NiRu7Si12 (C222)

NiRu7Si12 was derived from Co2Si3 (P-4c2) by replacing Co by Pt, then replacing Pt by Ru, then replacing 12.5% of the Ru by Ni in an ordered pattern.

Method
The geometry is from r2SCAN (VASP, 450 eV cutoff) under symmetry constraints. Values from PBEsol (VASP) and the machine-learned potential MACE-MPA-0 follow a separate relaxation.

Computing times, on virtual CPUs of a shared Intel Xeon server
Method | k-points | One run
r2SCAN (VASP) | 6×6×4 | 3.9 min on 12 CPUs
PBEsol (VASP) | 6×6×4 | 3.2 min on 6 CPUs
mTASK (VASP) | 6×6×4 | 8.8 min on 8 CPUs
MACE-MPA-0 | n/a | under 1 s on 1 CPU
One run is the wall time to compute the 20-atom cell from scratch, at fixed geometry with those k-points, plus any analysis of its bands, orbitals and charges, which differs between methods.

The properties listed below are for a state with no moment on Ni. The density of states is a broadened average over interpolated bands, and can be 20% or more from the value at the Fermi level itself.

Structure
data_NiRu7Si12
_symmetry_space_group_name_H-M 'C222'
_symmetry_Int_Tables_number 21
_cell_length_a 7.848
_cell_length_b 7.889
_cell_length_c 8.795
_cell_angle_alpha 90
_cell_angle_beta 90
_cell_angle_gamma 90
loop_
_atom_site_label
_atom_site_fract_x
_atom_site_fract_y
_atom_site_fract_z
Si1 0 0.3327 0
Si2 0.3298 0 0.5
Si3 0.0785 0.2232 0.346
Si4 0.2823 0.5753 0.1533
Ni1 0 0 0
Ru1 0 0 0.5
Ru2 0 0.5 0.2484
Ru3 0.25 0.25 0.1196
Ru4 0.25 0.25 0.6214

Stability
At 0 K, MACE-MPA-0 finds it unstable, with imaginary vibration in a supercell of 80 atoms (down to 39i cm⁻¹).

Properties
Property | r2SCAN | PBEsol | MACE-MPA-0
Formation energy (eV/atom) | −0.502 | −0.596 | −0.541
Volume per atom (Å³) | 13.61 | 13.49 | 13.71
Bulk modulus (GPa) | n/a | n/a | 212
Density of states within 0.4 eV of E_F (states/eV per atom) | 0.32 | 0.34 | n/a

It has no band gap in r2SCAN, and the states at the Fermi level are mainly Ru d.